Relaxed structures: InGaS2Se

Biaxial strain was applied to InGaS2Se in the (001) plane. Positive strain is tensile. Indices refer to the conventional cell of the ordered crystal (Cm). The atoms and the rest of the lattice relaxed, so that the only stress is the imposed one.

InGaS2Se (Cm), relaxed in r2SCAN+SOC:
{"group": "Cm", "cell": {"a": 13.094, "b": 3.826, "c": 5.563, "beta": 115.14}, "sites": [["Ga", "2a", 0.3398, 0.5, 0.8336], ["In", "2a", 0.1615, 0, 0.1597], ["S", "2a", 0.17, 0.5, 0.4574], ["S", "2a", 0.3375, 0, 0.0795], ["Se", "2a", 0.4913, 0.5, 0.7197]]}

InGaS2Se (Cm), +0.75% biaxial strain in the (001) plane, relaxed in HSE06:
{"group": "Cm", "cell": {"a": 13.206, "b": 3.863, "c": 5.571, "beta": 114.52}, "sites": [["Ga", "2a", 0.3397, 0.5, 0.8335], ["In", "2a", 0.1609, 0, 0.1608], ["S", "2a", 0.1734, 0.5, 0.4564], ["S", "2a", 0.3334, 0, 0.0721], ["Se", "2a", 0.4926, 0.5, 0.7271]]}

InGaS2Se (Cm), +0.75% biaxial strain in the (001) plane, relaxed in PBEsol:
{"group": "Cm", "cell": {"a": 12.968, "b": 3.818, "c": 5.445, "beta": 114.59}, "sites": [["Ga", "2a", 0.1602, 0, 0.1677], ["In", "2a", 0.339, 0.5, 0.8414], ["S", "2a", 0.1591, 0.5, 0.9113], ["S", "2a", 0.3335, 0, 0.539], ["Se", "2a", 0.0082, 0, 0.2906]]}

InGaS2Se (Cm), +0.75% biaxial strain in the (001) plane, relaxed in r2SCAN:
{"group": "Cm", "cell": {"a": 13.13, "b": 3.855, "c": 5.53, "beta": 114.56}, "sites": [["Ga", "2a", 0.1602, 0, 0.1668], ["In", "2a", 0.3392, 0.5, 0.8401], ["S", "2a", 0.1638, 0.5, 0.9226], ["S", "2a", 0.3288, 0, 0.5413], ["Se", "2a", 0.0081, 0, 0.2792]]}

InGaS2Se (Cm), +0.75% biaxial strain in the (001) plane, relaxed in r2SCAN+SOC:
{"group": "Cm", "cell": {"a": 13.129, "b": 3.854, "c": 5.53, "beta": 114.56}, "sites": [["Ga", "2a", 0.1602, 0, 0.1668], ["In", "2a", 0.3392, 0.5, 0.8401], ["S", "2a", 0.1638, 0.5, 0.9225], ["S", "2a", 0.3288, 0, 0.5414], ["Se", "2a", 0.008, 0, 0.2791]]}

InGaS2Se (Cm), +1.5% biaxial strain in the (001) plane, relaxed in HSE06:
{"group": "Cm", "cell": {"a": 13.237, "b": 3.891, "c": 5.541, "beta": 113.93}, "sites": [["Ga", "2a", 0.1604, 0, 0.1671], ["In", "2a", 0.3397, 0.5, 0.8386], ["S", "2a", 0.1679, 0.5, 0.9303], ["S", "2a", 0.3254, 0, 0.5425], ["Se", "2a", 0.0066, 0, 0.2714]]}

InGaS2Se (Cm), +1.5% biaxial strain in the (001) plane, relaxed in PBEsol:
{"group": "Cm", "cell": {"a": 13.008, "b": 3.847, "c": 5.41, "beta": 114.0}, "sites": [["Ga", "2a", 0.3399, 0.5, 0.8319], ["In", "2a", 0.1603, 0, 0.1587], ["S", "2a", 0.1678, 0.5, 0.4624], ["S", "2a", 0.3396, 0, 0.0867], ["Se", "2a", 0.4925, 0.5, 0.7103]]}

InGaS2Se (Cm), +1.5% biaxial strain in the (001) plane, relaxed in r2SCAN:
{"group": "Cm", "cell": {"a": 13.165, "b": 3.884, "c": 5.495, "beta": 113.95}, "sites": [["Ga", "2a", 0.3398, 0.5, 0.8327], ["In", "2a", 0.1601, 0, 0.1601], ["S", "2a", 0.1724, 0.5, 0.4599], ["S", "2a", 0.335, 0, 0.0754], ["Se", "2a", 0.4926, 0.5, 0.7219]]}

InGaS2Se (Cm), +1.5% biaxial strain in the (001) plane, relaxed in r2SCAN+SOC:
{"group": "Cm", "cell": {"a": 13.165, "b": 3.883, "c": 5.496, "beta": 113.96}, "sites": [["Ga", "2a", 0.3398, 0.5, 0.8327], ["In", "2a", 0.1602, 0, 0.1601], ["S", "2a", 0.1724, 0.5, 0.4598], ["S", "2a", 0.335, 0, 0.0754], ["Se", "2a", 0.4927, 0.5, 0.722]]}

InGaS2Se (Cm), +2.25% biaxial strain in the (001) plane, relaxed in HSE06:
{"group": "Cm", "cell": {"a": 13.271, "b": 3.92, "c": 5.512, "beta": 113.35}, "sites": [["Ga", "2a", 0.1604, 0, 0.1678], ["In", "2a", 0.3403, 0.5, 0.838], ["S", "2a", 0.1692, 0.5, 0.9329], ["S", "2a", 0.3242, 0, 0.5416], ["Se", "2a", 0.0059, 0, 0.2697]]}

InGaS2Se (Cm), +2.25% biaxial strain in the (001) plane, relaxed in PBEsol:
{"group": "Cm", "cell": {"a": 13.05, "b": 3.875, "c": 5.375, "beta": 113.42}, "sites": [["Ga", "2a", 0.34, 0.5, 0.8314], ["In", "2a", 0.1597, 0, 0.1589], ["S", "2a", 0.169, 0.5, 0.4638], ["S", "2a", 0.3382, 0, 0.0846], ["Se", "2a", 0.4931, 0.5, 0.7113]]}

InGaS2Se (Cm), +2.25% biaxial strain in the (001) plane, relaxed in r2SCAN:
{"group": "Cm", "cell": {"a": 13.203, "b": 3.912, "c": 5.461, "beta": 113.36}, "sites": [["Ga", "2a", 0.1602, 0, 0.1678], ["In", "2a", 0.3405, 0.5, 0.8396], ["S", "2a", 0.1663, 0.5, 0.9267], ["S", "2a", 0.3264, 0, 0.539], ["Se", "2a", 0.0067, 0, 0.2769]]}

InGaS2Se (Cm), +2.25% biaxial strain in the (001) plane, relaxed in r2SCAN+SOC:
{"group": "Cm", "cell": {"a": 13.203, "b": 3.912, "c": 5.461, "beta": 113.37}, "sites": [["Ga", "2a", 0.1602, 0, 0.1678], ["In", "2a", 0.3405, 0.5, 0.8396], ["S", "2a", 0.1663, 0.5, 0.9267], ["S", "2a", 0.3264, 0, 0.539], ["Se", "2a", 0.0067, 0, 0.2768]]}

InGaS2Se (Cm), +2.25% biaxial strain in the (001) plane, other dimensions held, relaxed in HSE06:
{"group": "Cm", "cell": {"a": 13.296, "b": 3.92, "c": 5.624, "beta": 113.99}, "sites": [["Ga", "2a", 0.1611, 0, 0.1678], ["In", "2a", 0.3391, 0.5, 0.8364], ["S", "2a", 0.1703, 0.5, 0.9375], ["S", "2a", 0.3235, 0, 0.5451], ["Se", "2a", 0.006, 0, 0.2633]]}

InGaS2Se (Cm), +2.25% biaxial strain in the (001) plane, other dimensions held, relaxed in PBEsol:
{"group": "Cm", "cell": {"a": 13.049, "b": 3.875, "c": 5.5, "beta": 114.04}, "sites": [["Ga", "2a", 0.3391, 0.5, 0.831], ["In", "2a", 0.1609, 0, 0.1613], ["S", "2a", 0.1693, 0.5, 0.4596], ["S", "2a", 0.3374, 0, 0.0793], ["Se", "2a", 0.4934, 0.5, 0.7188]]}

InGaS2Se (Cm), +2.25% biaxial strain in the (001) plane, other dimensions held, relaxed in r2SCAN:
{"group": "Cm", "cell": {"a": 13.216, "b": 3.912, "c": 5.586, "beta": 114.03}, "sites": [["Ga", "2a", 0.161, 0, 0.1682], ["In", "2a", 0.3392, 0.5, 0.8374], ["S", "2a", 0.1673, 0.5, 0.9318], ["S", "2a", 0.3259, 0, 0.5428], ["Se", "2a", 0.0066, 0, 0.2698]]}

InGaS2Se (Cm), +2.25% biaxial strain in the (001) plane, other dimensions held, relaxed in r2SCAN+SOC:
{"group": "Cm", "cell": {"a": 13.216, "b": 3.912, "c": 5.586, "beta": 114.03}, "sites": [["Ga", "2a", 0.161, 0, 0.1682], ["In", "2a", 0.3392, 0.5, 0.8374], ["S", "2a", 0.1673, 0.5, 0.9317], ["S", "2a", 0.3259, 0, 0.5429], ["Se", "2a", 0.0066, 0, 0.2698]]}
